Triclinic CuAgGa2Se4 from first principles

CuAgGa2Se4 was modelled from CuGaSe2 (I-42d) by replacing 50% of the Cu by Ag in an ordered pattern, then rearranging the Ag and Ga atoms into a pattern of space group P1.

We optimised the atoms and lattice with plane-wave r2SCAN in VASP. We then ran the hybrid HSE06 (VASP) on the result. For comparison we relaxed it with PBEsol (VASP).

Computing times, on virtual CPUs of a shared Intel Xeon server
Method | k-points | One run
r2SCAN (VASP) | 5×5×4 | not given
r2SCAN (GPAW) | 5×5×4 | 16 min on 8 CPUs
PBEsol (VASP) | 5×5×4 | not given
MS1 (VASP) | 5×5×4 | not given
r2SCAN0 (VASP) | 3×3×2 | not given
HSE06 (VASP) | 6×6×4 | not given
One run is the wall time to compute the 16-atom cell from scratch, at fixed geometry with those k-points, plus any analysis of its bands, orbitals and charges, which differs between methods. HSE06 (VASP) takes its exact exchange from every second k-point along each axis.

The crystal is triclinic, P1 (No. 1), with a = 6.992 Å, b = 7.030 Å, c = 8.139 Å, α = 90.2°, β = 90.1°, γ = 109.6°. Its sites are Ag (0.991, 0.498, 0.244), (0.493, 0.501, 0.001); Ga (0.493, 0.992, 0.755), (0.506, 0.970, 0.248), (0.002, 0.532, 0.752), (0.993, 0.994, 0.501); Cu (0.009, 0.001, 0.990), (1/2, 0.501, 0.505); Se (0.382, 0.621, 0.270), (0.881, 0.140, 0.750), (0.378, 0.135, 0.501), (0.884, 0.643, 0.986), (0.879, 0.105, 0.246), (0.369, 0.628, 0.736), (0.379, 0.108, 0.006), (0.862, 0.631, 0.509).

Property | Method and value
Band gap (eV) | r2SCAN gives 0.04, HSE06 gives 0.16, PBEsol gives 0.00
Formation energy (eV/atom) | r2SCAN gives −0.491, PBEsol gives −0.379
Volume per atom (Å³) | r2SCAN gives 23.55, PBEsol gives 23.13

The r2SCAN gap is so narrow that the bands may be crossed or inverted. r2SCAN0 typically makes a semiconductor's gap 0.7 eV too wide. The hybrid r2SCAN0 in the program VASP disagrees on the band gap, giving 0.89 eV.

At 0 K, the machine-learned potential PET-OMAD-S finds no imaginary vibration in a supercell of 64 atoms. In r2SCAN another ordering, of space group C2, lies 57 meV/atom lower.